Relaxed structures: InGaN2

In InGaN2, one In atom in 7 was replaced by Sc, Ge or Pb. All runs used one cell of 28 atoms, in which the atoms and the lattice relaxed.

Sc substituting for In in InGaN2 (R-3m), 1 in 7, relaxed in PBE:
{"group": "R-3", "cell": {"a": 8.376, "c": 15.571}, "sites": [["Ga", "3b", 0, 0, 0.5], ["Ga", "18f", 0.0444, 0.8064, 0.1672], ["In", "18f", 0.0482, 0.8095, 0.6663], ["N", "6c", 0, 0, 0.242], ["N", "18f", 0.0481, 0.8123, 0.9105], ["N", "18f", 0.0497, 0.8105, 0.4249], ["Sc", "3a", 0, 0, 0]]}

Ge substituting for In in InGaN2 (R-3m), 1 in 7, relaxed in PBE:
{"group": "R-3", "cell": {"a": 8.429, "c": 15.578}, "sites": [["Ga", "3a", 0, 0, 0], ["Ga", "18f", 0.0625, 0.2351, 0.6612], ["Ge", "3b", 0, 0, 0.5], ["In", "18f", 0.0472, 0.2397, 0.1674], ["N", "6c", 0, 0, 0.2579], ["N", "18f", 0.0478, 0.2184, 0.4177], ["N", "18f", 0.0504, 0.2412, 0.9263]]}

Pb substituting for In in InGaN2 (R-3m), 1 in 7, relaxed in PBE:
{"group": "R-3", "cell": {"a": 8.468, "c": 15.755}, "sites": [["Ga", "3b", 0, 0, 0.5], ["Ga", "18f", 0.0524, 0.8109, 0.1675], ["In", "18f", 0.0461, 0.8103, 0.6673], ["N", "6c", 0, 0, 0.2424], ["N", "18f", 0.0459, 0.8018, 0.9065], ["N", "18f", 0.0463, 0.8093, 0.424], ["Pb", "3a", 0, 0, 0]]}
